Orthorhombic TaMnZn from first principles

The starting structure is that of ScMn2 (P6_3/mmc), with half of the Mn replaced by Zn and Sc replaced by Ta in one ordered arrangement.

Method
VASP relaxed the cell in PBE, with PBE PAW potentials (Mn_pv, Zn, Ta_pv), a 500 eV cutoff, Gaussian smearing of 0.1 eV. A copy was also relaxed with the machine-learned potential PET-OMat-S, r2SCAN (our DFT code) and RPBE (our DFT code).

Computing times, on virtual CPUs of a shared Intel Xeon (Granite Rapids) server
Method | k-points | One run
PBE (VASP) | 4×7×7 | not given
RPBE (our DFT code) | 4×7×7 | 50 s on 2 CPUs
r2SCAN (our DFT code) | 4×7×7 | 2.1 min on 1 CPU
PET-OMat-S | n/a | under 1 s on 1 CPU
One run is the wall time to compute the 12-atom cell from scratch, at fixed geometry with those k-points, plus any analysis of its bands, orbitals and charges, which differs between methods.

The density of states is a broadened average over interpolated bands, and can be 20% or more from the value at the Fermi level itself. The properties listed below are for a state with no moment on Mn. The formation energy's elemental references include antiferromagnetic fcc Mn.

Structure
The crystal is orthorhombic (Ama2). Its primitive cell in fractional coordinates:
a, b, c = 7.947, 4.94, 4.94 Å; α, β, γ = 119.19°, 90°, 90°
Mn 0.75 0.6216 0.8354
Mn 0.25 0.8126 0.1733
Mn 0.25 0.8354 0.6216
Mn 0.75 0.1733 0.8126
Zn 0 0.9923 0.9923
Zn 0.5 0.9923 0.9923
Zn 0.75 0.1705 0.3194
Zn 0.25 0.3194 0.1705
Ta 0.9407 0.6876 0.3537
Ta 0.4407 0.3537 0.6876
Ta 0.0593 0.3537 0.6876
Ta 0.5593 0.6876 0.3537

Properties
Method | Formation energy (eV/atom) | Volume per atom (Å³) | Bulk modulus (GPa) | Density of states within 0.4 eV of E_F (states/eV per atom)
PBE | −0.029 | 14.11 | n/a | 0.91
PET-OMat-S | −0.046 | 14.07 | 170 | n/a
r2SCAN | 0.079 | 13.76 | n/a | 0.80
RPBE | −0.006 | 14.40 | n/a | 0.92

It has no band gap in PBE, and the states at the Fermi level are mainly Mn d and Ta d.

Stability
At 0 K, PET-OMat-S finds no imaginary vibration in a supercell of 48 atoms.